Cubic Ir2CdGa from first principles

This crystal was modelled from Ir2ZnGa (Fm-3m) by replacing Zn by Cd.

How was it computed?
GPAW relaxed the cell in PBEsol, with GPAW's PBE PAW data sets, plane waves to 550 eV, Gaussian smearing of 0.1 eV. A copy was also relaxed with the hybrid HSE06 (VASP), the machine-learned potential PET-MAD-S 1.6 and r2SCAN (VASP).

Computing times, on virtual CPUs of a shared Intel Xeon server
Method | k-points | One run
PBEsol (GPAW) | 10×10×10 | 36 s on 2 CPUs
r2SCAN (VASP) | 10×10×10 | not given
TM (VASP) | 10×10×10 | not given
HSE06 (VASP) | 8×8×8 | not given
RPA@r2SCAN (VASP) | n/a | not given
PET-MAD-S 1.6 | n/a | under 1 s on 1 CPU
One run is the wall time to compute the 4-atom cell from scratch, at fixed geometry with those k-points, plus any analysis of its bands, orbitals and charges, which differs between methods. HSE06 (VASP) takes its exact exchange from every second k-point along each axis. The RPA's time for a cell covers about twenty starts of its program, on the primitive cell and several k-meshes, which count as one run.

The Fermi velocity is from interpolated bands, which at times puts it 10 to 20% too low. HSE06 tends to make a metal's bands too wide and its moments too large, so a GGA is often nearer to measurement. The density of states is a broadened average over interpolated bands, and can be 20% or more from the value at the Fermi level itself.

Where are the atoms?
{"space_group": "Fm-3m (No. 225)", "abc_angstrom": [6.205, 6.205, 6.205], "angles": [90, 90, 90], "sites": [["Cd", "4a", 0, 0, 0], ["Ga", "4b", 0, 0, 0.5], ["Ir", "8c", 0.25, 0.25, 0.25]]}

What is known of its stability?
At 0 K, PBEsol finds no imaginary vibration at the zone centre. The RPA's numerical error is about 5 meV per atom in a crystal with a clear gap and 15 in one without, or at times three times that, so it doesn't resolve smaller differences. In RPA@r2SCAN (VASP), at the PBEsol geometry and so with some strain energy, this crystal's formation energy from the elements is −0.095 eV/atom.

What does the calculation predict?
Property | PBEsol | HSE06 | PET-MAD-S 1.6 | r2SCAN
Formation energy (eV/atom) | −0.038 | −0.159 | −0.038 | −0.064
Volume per atom (Å³) | 14.93 | 15.18 | 15.23 | 15.23
Bulk modulus (GPa) | 224 | n/a | 175 | 216
Density of states at E_F (states/eV per atom) | 0.28 | 0.20 | n/a | 0.26
Shear modulus (GPa) | 67 | n/a | 65 | 63
Debye temperature from elasticity (K) | 280 | n/a | 276 | 273
Highest phonon at Γ (cm⁻¹) | 211 | n/a | 207 | 209
Mean Fermi velocity (10⁵ m/s) | 8.4 | 11.7 | n/a | 9.1

It has no band gap in PBEsol, and the states at the Fermi level are mainly Ir d. It has none in HSE06 either.